Crystal record: Ba2SrNb3O9 (P4/mmm)

This crystal was modelled from Ba2SrTi3O9 (Pmm2; itself made from BaTiO3 by substitution) by replacing Ti by Nb.

Structure relaxed by PBE in a DFT program. Relaxed separately: the machine-learned potential SevenNet-l3i5.

Computing times, on virtual CPUs of a shared Intel Xeon (Granite Rapids) server
Method | k-points | One run
PBE | 7×3×7 | 26 s on 1 CPU
r2SCAN | 7×3×7 | 2 min on 2 CPUs
SevenNet-l3i5 | n/a | 1.1 s on 1 CPU
One run is the wall time to compute the 15-atom cell from scratch, at fixed geometry with those k-points, plus any analysis of its bands, orbitals and charges, which differs between methods.

The density of states is a broadened average over interpolated bands, and can be 20% or more from the value at the Fermi level itself.

Property | PBE | SevenNet-l3i5
Formation energy (eV/atom) | −2.841 | −2.764
Volume per atom (Å³) | 13.79 | 14.13
Bulk modulus (GPa) | n/a | 168
Density of states within 0.4 eV of E_F (states/eV per atom) | 0.25 | n/a

It has no band gap in PBE.

At 0 K, SevenNet-l3i5 finds no imaginary vibration in a supercell of 60 atoms.

The crystal is tetragonal (P4/mmm). Its primitive cell in extended XYZ format, in Å:
15
Lattice="0 0 4.1025 12.2886 0 0 0 4.1025 0" pbc="T T T"
O 10.305 3.807 2.051
O 0 3.807 0
O 10.305 1.756 0
O 1.984 3.807 2.051
O 4.075 3.807 0
O 1.984 1.756 0
O 6.144 3.807 2.051
O 8.213 3.807 0
O 6.144 1.756 0
Nb 10.274 3.807 0
Nb 2.015 3.807 0
Nb 6.144 3.807 0
Sr 0 1.756 2.051
Ba 4.082 1.756 2.051
Ba 8.207 1.756 2.051